Crystal record: Zr3TaSi2Ge2 (Fmmm)

Zr3TaSi2Ge2 was derived from Ti2SiGe (Pmm2; itself made from TiSi by substitution) by replacing Ti by Zr, then replacing 25% of the Zr by Ta in an ordered pattern.

PBE: plane-wave DFT (VASP), gave the structure
PET-OMAD-S: machine-learned potential, relaxed for itself
r2SCAN: meta-GGA DFT (VASP), at the PBE geometry

Computing times, on virtual CPUs of a shared server
Method | k-points | One run
PBE (VASP) | 7×7×7 | 3.8 min on 2 CPUs
r2SCAN (VASP) | 7×7×7 | 5.4 min on 4 CPUs
PET-OMAD-S | n/a | under 1 s on 1 CPU
One run is the wall time to compute the 8-atom cell from scratch, at fixed geometry with those k-points, plus any analysis of its bands, orbitals and charges, which differs between methods.

A machine-learned potential finds that this structure, once disturbed, distorts and gains at least 234 meV per atom. The density of states is a broadened average over interpolated bands, and can be 20% or more from the value at the Fermi level itself.

{"space_group": "Fmmm (No. 69)", "abc_angstrom": [7.635, 7.741, 9.846], "angles": [90, 90, 90], "sites": [["Si", "8e", 0.25, 0.25, 0], ["Ta", "4b", 0, 0, 0.5], ["Zr", "4a", 0, 0, 0], ["Zr", "8c", 0, 0.25, 0.25], ["Ge", "8d", 0.25, 0, 0.25]]}

Property | Method and value
Formation energy (eV/atom) | PBE gives −0.454, PET-OMAD-S gives −0.519
Volume per atom (Å³) | PBE gives 18.18, PET-OMAD-S gives 17.54
Bulk modulus (GPa) | PET-OMAD-S gives 133
Density of states within 0.4 eV of E_F (states/eV per atom) | PBE gives 0.48, r2SCAN gives 0.42

It has no band gap in PBE, and the states at the Fermi level are mainly Zr d and Ta d.

At 0 K, PET-OMAD-S finds it unstable, with imaginary vibration at the zone centre (down to 70i cm⁻¹).